Relaxed structures: MgCdS2

Biaxial strain was applied to MgCdS2 in the (0001) plane. Positive strain is tensile. Indices refer to the conventional cell of the ordered crystal (R3m). On the cubic axes of the simpler crystal in which Mg and Cd aren't told apart, (0001) is of the type {111}. The atoms and the rest of the lattice relaxed, so that the only stress is the imposed one.

MgCdS2 (R3m), relaxed in mBEEF (VASP):
{"group": "R3m", "cell": {"a": 4.087, "c": 20.019}, "sites": [["Cd", "3a", 0, 0, 0.4978], ["Mg", "3a", 0, 0, 0.9997], ["S", "3a", 0, 0, 0.3701], ["S", "3a", 0, 0, 0.8778]]}

MgCdS2 (R3m), -1.5% biaxial strain in the (0001) plane, relaxed in r2SCAN (VASP):
{"group": "R3m", "cell": {"a": 4.019, "c": 20.218}, "sites": [["Cd", "3a", 0, 0, 0.5033], ["Mg", "3a", 0, 0, 0.001], ["S", "3a", 0, 0, 0.1215], ["S", "3a", 0, 0, 0.6288]]}

MgCdS2 (R3m), -1.5% biaxial strain in the (0001) plane, relaxed in PBEsol (Quantum ESPRESSO):
{"group": "R3m", "cell": {"a": 4.005, "c": 20.091}, "sites": [["Cd", "3a", 0, 0, 0.4968], ["Mg", "3a", 0, 0, 0.9991], ["S", "3a", 0, 0, 0.3717], ["S", "3a", 0, 0, 0.8777]]}

MgCdS2 (R3m), -1.5% biaxial strain in the (0001) plane, relaxed in LDA (VASP):
{"group": "R3m", "cell": {"a": 3.968, "c": 19.894}, "sites": [["Cd", "3a", 0, 0, 0.5032], ["Mg", "3a", 0, 0, 0.0008], ["S", "3a", 0, 0, 0.1223], ["S", "3a", 0, 0, 0.6283]]}

MgCdS2 (R3m), -1.5% biaxial strain in the (0001) plane, relaxed in mBEEF (VASP):
{"group": "R3m", "cell": {"a": 4.026, "c": 20.235}, "sites": [["Cd", "3a", 0, 0, 0.4968], ["Mg", "3a", 0, 0, 0.999], ["S", "3a", 0, 0, 0.3709], ["S", "3a", 0, 0, 0.8786]]}

MgCdS2 (R3m), -1.5% biaxial strain in the (0001) plane, relaxed in PBEsol+D3(BJ) (SIESTA):
{"group": "R3m", "cell": {"a": 3.988, "c": 19.988}, "sites": [["Cd", "3a", 0, 0, 0.4968], ["Mg", "3a", 0, 0, 0.9992], ["S", "3a", 0, 0, 0.3718], ["S", "3a", 0, 0, 0.8775]]}

MgCdS2 (R3m), -0.75% biaxial strain in the (0001) plane, relaxed in r2SCAN (VASP):
{"group": "R3m", "cell": {"a": 4.049, "c": 20.091}, "sites": [["Cd", "3a", 0, 0, 0.5028], ["Mg", "3a", 0, 0, 0.0006], ["S", "3a", 0, 0, 0.122], ["S", "3a", 0, 0, 0.6293]]}

MgCdS2 (R3m), -0.75% biaxial strain in the (0001) plane, relaxed in PBEsol (Quantum ESPRESSO):
{"group": "R3m", "cell": {"a": 4.035, "c": 19.956}, "sites": [["Cd", "3a", 0, 0, 0.5026], ["Mg", "3a", 0, 0, 0.0004], ["S", "3a", 0, 0, 0.1228], ["S", "3a", 0, 0, 0.6288]]}

MgCdS2 (R3m), -0.75% biaxial strain in the (0001) plane, relaxed in LDA (VASP):
{"group": "R3m", "cell": {"a": 3.998, "c": 19.757}, "sites": [["Cd", "3a", 0, 0, 0.5026], ["Mg", "3a", 0, 0, 0.0004], ["S", "3a", 0, 0, 0.1228], ["S", "3a", 0, 0, 0.6288]]}

MgCdS2 (R3m), -0.75% biaxial strain in the (0001) plane, relaxed in mBEEF (VASP):
{"group": "R3m", "cell": {"a": 4.056, "c": 20.124}, "sites": [["Cd", "3a", 0, 0, 0.4973], ["Mg", "3a", 0, 0, 0.9994], ["S", "3a", 0, 0, 0.3705], ["S", "3a", 0, 0, 0.8782]]}

MgCdS2 (R3m), -0.75% biaxial strain in the (0001) plane, relaxed in PBEsol+D3(BJ) (SIESTA):
{"group": "R3m", "cell": {"a": 4.019, "c": 19.838}, "sites": [["Cd", "3a", 0, 0, 0.5026], ["Mg", "3a", 0, 0, 0.0003], ["S", "3a", 0, 0, 0.123], ["S", "3a", 0, 0, 0.6288]]}

MgCdS2 (R3m), +0.75% biaxial strain in the (0001) plane, relaxed in r2SCAN (VASP):
{"group": "R3m", "cell": {"a": 4.111, "c": 19.84}, "sites": [["Cd", "3a", 0, 0, 0.5017], ["Mg", "3a", 0, 0, 0.9998], ["S", "3a", 0, 0, 0.123], ["S", "3a", 0, 0, 0.6302]]}

MgCdS2 (R3m), +0.75% biaxial strain in the (0001) plane, relaxed in PBEsol (Quantum ESPRESSO):
{"group": "R3m", "cell": {"a": 4.096, "c": 19.692}, "sites": [["Cd", "3a", 0, 0, 0.5014], ["Mg", "3a", 0, 0, 0.9996], ["S", "3a", 0, 0, 0.1238], ["S", "3a", 0, 0, 0.6298]]}

MgCdS2 (R3m), +0.75% biaxial strain in the (0001) plane, relaxed in LDA (VASP):
{"group": "R3m", "cell": {"a": 4.058, "c": 19.486}, "sites": [["Cd", "3a", 0, 0, 0.4986], ["Mg", "3a", 0, 0, 0.0005], ["S", "3a", 0, 0, 0.3701], ["S", "3a", 0, 0, 0.8762]]}

MgCdS2 (R3m), +0.75% biaxial strain in the (0001) plane, relaxed in mBEEF (VASP):
{"group": "R3m", "cell": {"a": 4.118, "c": 19.913}, "sites": [["Cd", "3a", 0, 0, 0.4983], ["Mg", "3a", 0, 0, 0], ["S", "3a", 0, 0, 0.3697], ["S", "3a", 0, 0, 0.8774]]}

MgCdS2 (R3m), +0.75% biaxial strain in the (0001) plane, relaxed in PBEsol+D3(BJ) (SIESTA):
{"group": "R3m", "cell": {"a": 4.079, "c": 19.536}, "sites": [["Cd", "3a", 0, 0, 0.5013], ["Mg", "3a", 0, 0, 0.9993], ["S", "3a", 0, 0, 0.1241], ["S", "3a", 0, 0, 0.6299]]}

MgCdS2 (R3m), +1.5% biaxial strain in the (0001) plane, relaxed in r2SCAN (VASP):
{"group": "R3m", "cell": {"a": 4.141, "c": 19.717}, "sites": [["Cd", "3a", 0, 0, 0.4989], ["Mg", "3a", 0, 0, 0.0006], ["S", "3a", 0, 0, 0.3693], ["S", "3a", 0, 0, 0.8766]]}

MgCdS2 (R3m), +1.5% biaxial strain in the (0001) plane, relaxed in PBEsol (Quantum ESPRESSO):
{"group": "R3m", "cell": {"a": 4.127, "c": 19.562}, "sites": [["Cd", "3a", 0, 0, 0.4991], ["Mg", "3a", 0, 0, 0.0008], ["S", "3a", 0, 0, 0.3697], ["S", "3a", 0, 0, 0.8757]]}

MgCdS2 (R3m), +1.5% biaxial strain in the (0001) plane, relaxed in LDA (VASP):
{"group": "R3m", "cell": {"a": 4.088, "c": 19.352}, "sites": [["Cd", "3a", 0, 0, 0.4992], ["Mg", "3a", 0, 0, 0.001], ["S", "3a", 0, 0, 0.3696], ["S", "3a", 0, 0, 0.8757]]}

MgCdS2 (R3m), +1.5% biaxial strain in the (0001) plane, relaxed in mBEEF (VASP):
{"group": "R3m", "cell": {"a": 4.148, "c": 19.806}, "sites": [["Cd", "3a", 0, 0, 0.5012], ["Mg", "3a", 0, 0, 0.9997], ["S", "3a", 0, 0, 0.1231], ["S", "3a", 0, 0, 0.6306]]}

MgCdS2 (R3m), +1.5% biaxial strain in the (0001) plane, relaxed in PBEsol+D3(BJ) (SIESTA):
{"group": "R3m", "cell": {"a": 4.11, "c": 19.386}, "sites": [["Cd", "3a", 0, 0, 0.4993], ["Mg", "3a", 0, 0, 0.0013], ["S", "3a", 0, 0, 0.3695], ["S", "3a", 0, 0, 0.8754]]}

MgCdS2 (R3m), +1.5% biaxial strain in the (0001) plane, other dimensions held, relaxed in r2SCAN (VASP):
{"group": "R3m", "cell": {"a": 4.141, "c": 19.966}, "sites": [["Cd", "3a", 0, 0, 0.4985], ["Mg", "3a", 0, 0, 0.0001], ["S", "3a", 0, 0, 0.3699], ["S", "3a", 0, 0, 0.8769]]}

MgCdS2 (R3m), +1.5% biaxial strain in the (0001) plane, other dimensions held, relaxed in PBEsol (Quantum ESPRESSO):
{"group": "R3m", "cell": {"a": 4.127, "c": 19.824}, "sites": [["Cd", "3a", 0, 0, 0.4986], ["Mg", "3a", 0, 0, 0.0003], ["S", "3a", 0, 0, 0.3703], ["S", "3a", 0, 0, 0.8761]]}

MgCdS2 (R3m), +1.5% biaxial strain in the (0001) plane, other dimensions held, relaxed in LDA (VASP):
{"group": "R3m", "cell": {"a": 4.088, "c": 19.623}, "sites": [["Cd", "3a", 0, 0, 0.4987], ["Mg", "3a", 0, 0, 0.0004], ["S", "3a", 0, 0, 0.3703], ["S", "3a", 0, 0, 0.876]]}

MgCdS2 (R3m), +1.5% biaxial strain in the (0001) plane, other dimensions held, relaxed in mBEEF (VASP):
{"group": "R3m", "cell": {"a": 4.148, "c": 20.019}, "sites": [["Cd", "3a", 0, 0, 0.5016], ["Mg", "3a", 0, 0, 0], ["S", "3a", 0, 0, 0.1228], ["S", "3a", 0, 0, 0.6302]]}

MgCdS2 (R3m), +1.5% biaxial strain in the (0001) plane, other dimensions held, relaxed in PBEsol+D3(BJ) (SIESTA):
{"group": "R3m", "cell": {"a": 4.11, "c": 19.688}, "sites": [["Cd", "3a", 0, 0, 0.4987], ["Mg", "3a", 0, 0, 0.0006], ["S", "3a", 0, 0, 0.3703], ["S", "3a", 0, 0, 0.8758]]}
